Relaxed structures: YRu2GeP

One point defect at a time was put into YRu2GeP: Ge vacancy; Y vacancy; Ru vacancy. The perfect cell has 25 atoms. Its lattice was held, and the atoms relaxed.

A neutral Ge vacancy in YRu2GeP (I4mm), 25-atom cell, relaxed in r2SCAN:
{"group": "I4", "cell": {"a": 9.222, "c": 9.73}, "sites": [["Ge", "8c", 0.1033, 0.3021, 0.4747], ["P", "2a", 0, 0, 0.2323], ["P", "8c", 0.0998, 0.2993, 0.737], ["Ru", "4b", 0, 0.5, 0.3412], ["Ru", "8c", 0.0978, 0.7996, 0.3438], ["Ru", "8c", 0.0997, 0.8018, 0.8377], ["Y", "2a", 0, 0, 0.6013], ["Y", "8c", 0.1003, 0.2936, 0.1006]]}

A neutral Ge vacancy in YRu2GeP (I4mm), 25-atom cell, relaxed in PBEsol:
{"group": "I4", "cell": {"a": 9.162, "c": 9.679}, "sites": [["Ge", "8c", 0.1035, 0.302, 0.4763], ["P", "2a", 0, 0, 0.2278], ["P", "8c", 0.1001, 0.2992, 0.7356], ["Ru", "4b", 0, 0.5, 0.3409], ["Ru", "8c", 0.0978, 0.7999, 0.3429], ["Ru", "8c", 0.0983, 0.804, 0.8397], ["Y", "2a", 0, 0, 0.6], ["Y", "8c", 0.1011, 0.2949, 0.101]]}

A neutral Y vacancy in YRu2GeP (I4mm), 25-atom cell, relaxed in r2SCAN:
{"group": "I4", "cell": {"a": 9.222, "c": 9.73}, "sites": [["Ge", "2a", 0, 0, 0.3754], ["Ge", "8c", 0.0992, 0.2951, 0.8757], ["P", "2a", 0, 0, 0.6327], ["P", "8c", 0.0993, 0.299, 0.1357], ["Ru", "4b", 0, 0.5, 0.2433], ["Ru", "8c", 0.0995, 0.7997, 0.7373], ["Ru", "8c", 0.1003, 0.7996, 0.2447], ["Y", "8c", 0.1012, 0.3039, 0.5001]]}

A neutral Y vacancy in YRu2GeP (I4mm), 25-atom cell, relaxed in PBEsol:
{"group": "I4", "cell": {"a": 9.162, "c": 9.679}, "sites": [["Ge", "2a", 0, 0, 0.3769], ["Ge", "8c", 0.0991, 0.2946, 0.8775], ["P", "2a", 0, 0, 0.6319], ["P", "8c", 0.099, 0.299, 0.1346], ["Ru", "4b", 0, 0.5, 0.2434], ["Ru", "8c", 0.0996, 0.7996, 0.7369], ["Ru", "8c", 0.1004, 0.7996, 0.2444], ["Y", "8c", 0.1004, 0.3037, 0.4999]]}

A neutral Ru vacancy in YRu2GeP (I4mm), 25-atom cell, relaxed in r2SCAN:
24
Lattice="2.0621 -6.1864 4.865 -2.0621 6.1864 4.865 -6.1864 -2.0621 -4.865" pbc="T T T"
Ru -4.161 -2.052 -2.516
Ru -6.197 0.011 -2.519
Y -4.074 -4.121 -0.011
Y -4.113 0.005 0.05
P -2.07 -6.173 1.293
P -2.054 -2.075 1.293
P -6.148 2.062 1.366
P -2.1 2.062 1.366
Ru 0.011 -2.073 2.346
Ru -2.025 -0.011 2.349
Ru -2.062 -4.124 2.372
Ru -4.111 -2.035 2.376
Ru -6.229 -0.01 2.35
Ge -4.124 0.152 3.518
Ge -4.124 3.972 3.518
Ge -4.106 -4.117 3.694
Ge -0.018 -4.132 3.694
Ge 0 0 3.687
Y -2.073 -2.067 4.915
Y -2.112 2.058 4.854
P 0 0 6.173
Ru 0.043 -2.052 7.215
Ru -2.076 -0.027 7.241
Y 0 0 9.697

A neutral Ru vacancy in YRu2GeP (I4mm), 25-atom cell, relaxed in PBEsol:
24
Lattice="2.0486 -6.1458 4.8395 -2.0486 6.1458 4.8395 -6.1458 -2.0486 -4.8395" pbc="T T T"
Ru -4.136 -2.031 -2.508
Ru -6.161 0.012 -2.514
Y -4.061 -4.09 -0.006
Y -4.089 0.005 0.043
P -2.058 -6.129 1.262
P -2.039 -2.065 1.262
P -6.08 2.049 1.366
P -2.115 2.048 1.366
Ru 0.015 -2.06 2.326
Ru -6.19 -0.012 2.344
Ru -2.01 -0.017 2.332
Ru -2.049 -4.097 2.352
Ru -4.082 -2.021 2.363
Ge -4.094 0.171 3.508
Ge -4.1 3.927 3.508
Ge -4.075 -4.091 3.694
Ge -0.022 -4.104 3.694
Ge 0 0 3.679
Y -2.085 2.042 4.834
Y -2.057 -2.054 4.883
P 0 0 6.138
Ru 0.044 -2.037 7.184
Ru -2.064 -0.027 7.203
Y 0 0 9.643
